Relaxed structures: Ti2CrRh

One point defect at a time was put into Ti2CrRh: Ti vacancy; Cr vacancy. The perfect cell has 32 atoms. Its lattice was held, and the atoms relaxed.

A neutral Ti vacancy in Ti2CrRh (P4/mmm), 32-atom cell, spin-polarized, relaxed in r2SCAN:
{"group": "I4mm", "cell": {"a": 8.554, "c": 12.334}, "sites": [["Cr", "8d", 0, 0.2505, 0.5012], ["Cr", "8d", 0, 0.2541, 0.9994], ["Rh", "8d", 0, 0.2478, 0.7495], ["Rh", "8d", 0, 0.2506, 0.2504], ["Ti", "2a", 0, 0, 0.3738], ["Ti", "2a", 0, 0, 0.6203], ["Ti", "2a", 0, 0, 0.8789], ["Ti", "4b", 0, 0.5, 0.1229], ["Ti", "4b", 0, 0.5, 0.3755], ["Ti", "8c", 0.2477, 0.2477, 0.1235], ["Ti", "8c", 0.2483, 0.2483, 0.3787]]}

A neutral Ti vacancy in Ti2CrRh (P4/mmm), 32-atom cell, spin-polarized, relaxed in PBEsol:
{"group": "I4mm", "cell": {"a": 8.496, "c": 12.236}, "sites": [["Cr", "8d", 0, 0.2477, 0.0004], ["Cr", "8d", 0, 0.2515, 0.5009], ["Rh", "8d", 0, 0.2487, 0.7495], ["Rh", "8d", 0, 0.2497, 0.2504], ["Ti", "2a", 0, 0, 0.3775], ["Ti", "2a", 0, 0, 0.6175], ["Ti", "2a", 0, 0, 0.878], ["Ti", "4b", 0, 0.5, 0.1184], ["Ti", "4b", 0, 0.5, 0.3775], ["Ti", "8c", 0.247, 0.247, 0.1213], ["Ti", "8c", 0.2495, 0.2495, 0.3815]]}

A neutral Ti vacancy in Ti2CrRh (P4/mmm), 32-atom cell, spin-polarized, relaxed in r2SCAN+rVV10:
{"group": "I4mm", "cell": {"a": 8.532, "c": 12.301}, "sites": [["Cr", "8d", 0, 0.2505, 0.5012], ["Cr", "8d", 0, 0.2537, 0.9996], ["Rh", "8d", 0, 0.2478, 0.7495], ["Rh", "8d", 0, 0.2503, 0.2502], ["Ti", "2a", 0, 0, 0.374], ["Ti", "2a", 0, 0, 0.6203], ["Ti", "2a", 0, 0, 0.8791], ["Ti", "4b", 0, 0.5, 0.1228], ["Ti", "4b", 0, 0.5, 0.3756], ["Ti", "8c", 0.2476, 0.2476, 0.1234], ["Ti", "8c", 0.2484, 0.2484, 0.3788]]}

A neutral Cr vacancy in Ti2CrRh (P4/mmm), 32-atom cell, relaxed in r2SCAN:
{"group": "I4/mmm", "cell": {"a": 8.554, "c": 12.334}, "sites": [["Cr", "2b", 0, 0, 0.5], ["Cr", "4c", 0, 0.5, 0], ["Cr", "8h", 0.2463, 0.2463, 0.5], ["Rh", "4d", 0, 0.5, 0.25], ["Rh", "4e", 0, 0, 0.2508], ["Rh", "8f", 0.25, 0.25, 0.25], ["Ti", "16n", 0, 0.2445, 0.1164], ["Ti", "16n", 0, 0.2513, 0.3804]]}

A neutral Cr vacancy in Ti2CrRh (P4/mmm), 32-atom cell, relaxed in PBEsol:
{"group": "I4/mmm", "cell": {"a": 8.496, "c": 12.236}, "sites": [["Cr", "2b", 0, 0, 0.5], ["Cr", "4c", 0, 0.5, 0], ["Cr", "8h", 0.2464, 0.2464, 0.5], ["Rh", "4d", 0, 0.5, 0.25], ["Rh", "4e", 0, 0, 0.2511], ["Rh", "8f", 0.25, 0.25, 0.25], ["Ti", "16n", 0, 0.2446, 0.1165], ["Ti", "16n", 0, 0.2511, 0.3805]]}

A neutral Cr vacancy in Ti2CrRh (P4/mmm), 32-atom cell, relaxed in r2SCAN+rVV10:
{"group": "I4/mmm", "cell": {"a": 8.532, "c": 12.301}, "sites": [["Cr", "2b", 0, 0, 0.5], ["Cr", "4c", 0, 0.5, 0], ["Cr", "8h", 0.2463, 0.2463, 0.5], ["Rh", "4d", 0, 0.5, 0.25], ["Rh", "4e", 0, 0, 0.251], ["Rh", "8f", 0.25, 0.25, 0.25], ["Ti", "16n", 0, 0.2443, 0.1164], ["Ti", "16n", 0, 0.2513, 0.3803]]}
